Relaxed structures: InGa2Al2P5

Biaxial strain was applied to InGa2Al2P5 in the (11-20) plane. Positive strain is tensile. Indices refer to the conventional cell of the ordered crystal (R3m). The atoms and the rest of the lattice relaxed, so that the only stress is the imposed one.

InGa2Al2P5 (R3m), -3% biaxial strain in the (11-20) plane, relaxed in PBEsol (VASP):
{"group": "Cm", "cell": {"a": 6.575, "b": 3.998, "c": 15.699, "beta": 98.02}, "sites": [["Al", "2a", 0.1982, 0, 0.6089], ["Al", "2a", 0.4975, 0.5, 0.9987], ["Ga", "2a", 0.0985, 0.5, 0.8033], ["Ga", "2a", 0.3987, 0, 0.1934], ["In", "2a", 0.293, 0.5, 0.3989], ["P", "2a", 0.0526, 0.5, 0.654], ["P", "2a", 0.155, 0, 0.4604], ["P", "2a", 0.2523, 0.5, 0.2391], ["P", "2a", 0.3518, 0, 0.044], ["P", "2a", 0.4524, 0.5, 0.8493]]}

InGa2Al2P5 (R3m), -1.5% biaxial strain in the (11-20) plane, relaxed in PBEsol (VASP):
{"group": "Cm", "cell": {"a": 6.676, "b": 3.953, "c": 15.942, "beta": 98.02}, "sites": [["Al", "2a", 0.2009, 0, 0.6082], ["Al", "2a", 0.4985, 0.5, 0.9981], ["Ga", "2a", 0.1, 0.5, 0.8028], ["Ga", "2a", 0.3974, 0, 0.193], ["In", "2a", 0.2966, 0.5, 0.3985], ["P", "2a", 0.0523, 0.5, 0.6545], ["P", "2a", 0.1545, 0, 0.4607], ["P", "2a", 0.2486, 0.5, 0.2397], ["P", "2a", 0.35, 0, 0.0447], ["P", "2a", 0.4513, 0.5, 0.8497]]}

InGa2Al2P5 (R3m), +1.5% biaxial strain in the (11-20) plane, relaxed in PBEsol (VASP):
{"group": "Cm", "cell": {"a": 6.88, "b": 3.879, "c": 16.428, "beta": 98.02}, "sites": [["Al", "2a", 0.0001, 0, 0.0026], ["Al", "2a", 0.2962, 0.5, 0.3928], ["Ga", "2a", 0.1024, 0.5, 0.8076], ["Ga", "2a", 0.3985, 0, 0.1981], ["In", "2a", 0.1983, 0, 0.6019], ["P", "2a", 0.0508, 0, 0.1496], ["P", "2a", 0.1528, 0.5, 0.9544], ["P", "2a", 0.2547, 0, 0.7594], ["P", "2a", 0.3471, 0.5, 0.5388], ["P", "2a", 0.449, 0, 0.3447]]}

InGa2Al2P5 (R3m), +3% biaxial strain in the (11-20) plane, relaxed in PBEsol (VASP):
{"group": "Cm", "cell": {"a": 6.981, "b": 3.849, "c": 16.67, "beta": 98.02}, "sites": [["Al", "2a", 0.2955, 0.5, 0.3932], ["Al", "2a", 0.4996, 0.5, 0.0029], ["Ga", "2a", 0.102, 0.5, 0.8079], ["Ga", "2a", 0.3983, 0, 0.1985], ["In", "2a", 0.1963, 0, 0.6019], ["P", "2a", 0.0517, 0, 0.1494], ["P", "2a", 0.1537, 0.5, 0.9541], ["P", "2a", 0.2553, 0, 0.759], ["P", "2a", 0.3478, 0.5, 0.5387], ["P", "2a", 0.4497, 0, 0.3445]]}

InGa2Al2P5 (R3m), +3% biaxial strain in the (11-20) plane, other dimensions held, relaxed in PBEsol (VASP):
{"group": "Cm", "cell": {"a": 6.981, "b": 3.913, "c": 16.67, "beta": 98.02}, "sites": [["Al", "2a", 0, 0, 0.9973], ["Al", "2a", 0.2036, 0, 0.6069], ["Ga", "2a", 0.1011, 0.5, 0.8017], ["Ga", "2a", 0.3979, 0, 0.1924], ["In", "2a", 0.3022, 0.5, 0.3986], ["P", "2a", 0.0507, 0.5, 0.6551], ["P", "2a", 0.1526, 0, 0.461], ["P", "2a", 0.2457, 0.5, 0.2409], ["P", "2a", 0.3472, 0, 0.0456], ["P", "2a", 0.449, 0.5, 0.8505]]}
